Tetragonal ZrWTi2C4 from first principles

The starting structure is that of TiNbN2 (I4_1/amd), with N replaced by C and Nb replaced by equal parts of Zr and W in one ordered arrangement.

The geometry is from PBEsol (420 eV cutoff) under symmetry constraints. Values from the machine-learned potential PET-MAD-S 1.6 follow a separate relaxation.

Computing times, on virtual CPUs of a shared Intel Xeon (Granite Rapids) server
Method | k-points | One run
PBEsol | 12×12×12 | 1.9 min on 1 CPU
r2SCAN | 12×12×12 | 3 min on 1 CPU
PET-MAD-S 1.6 | n/a | under 1 s on 1 CPU
One run is the wall time to compute the 8-atom cell from scratch, at fixed geometry with those k-points, plus any analysis of its bands, orbitals and charges, which differs between methods.

The formation energy's elemental references include diamond-cubic C. The resistivity is only the part that phonons cause in a perfect, ordered crystal, by the Boltzmann equation with harmonic phonons and no thermal expansion. In tests, half of 39 compounds measured 1.2 to 2 times PBEsol's, in part from their defects. A third measured more, carbides often several times as much, and a few somewhat less. Spin-orbit coupling is left out, and can matter with W: in tests with Ta, W, Re, Ir and Pt, leaving it out put the resistivity 4 to 36% low. The mean over directions is the inverse of the mean conductivity, and is near a polycrystal's value.

{"space_group": "I-4m2 (No. 119)", "abc_angstrom": [4.397, 4.397, 8.775], "angles": [90, 90, 90], "sites": [["C", "4e", 0, 0, 0.2443], ["C", "4f", 0, 0.5, 0.0007], ["Ti", "2a", 0, 0, 0], ["Ti", "2c", 0, 0.5, 0.25], ["Zr", "2b", 0, 0, 0.5], ["W", "2d", 0.5, 0, 0.25]]}

Property | Method and value
Formation energy (eV/atom) | PBEsol gives −0.696, PET-MAD-S 1.6 gives −0.764
Volume per atom (Å³) | PBEsol gives 10.61, PET-MAD-S 1.6 gives 10.88
Resistivity from phonons at 300 K (mean over directions), in μΩ cm | PBEsol gives 40
Bulk modulus (GPa) | PBEsol gives 290, PET-MAD-S 1.6 gives 247

It has no band gap in PBEsol, and the states at the Fermi level are mainly Ti d, C p and W d.

At 0 K, PBEsol finds no imaginary vibration in a supercell of 216 atoms.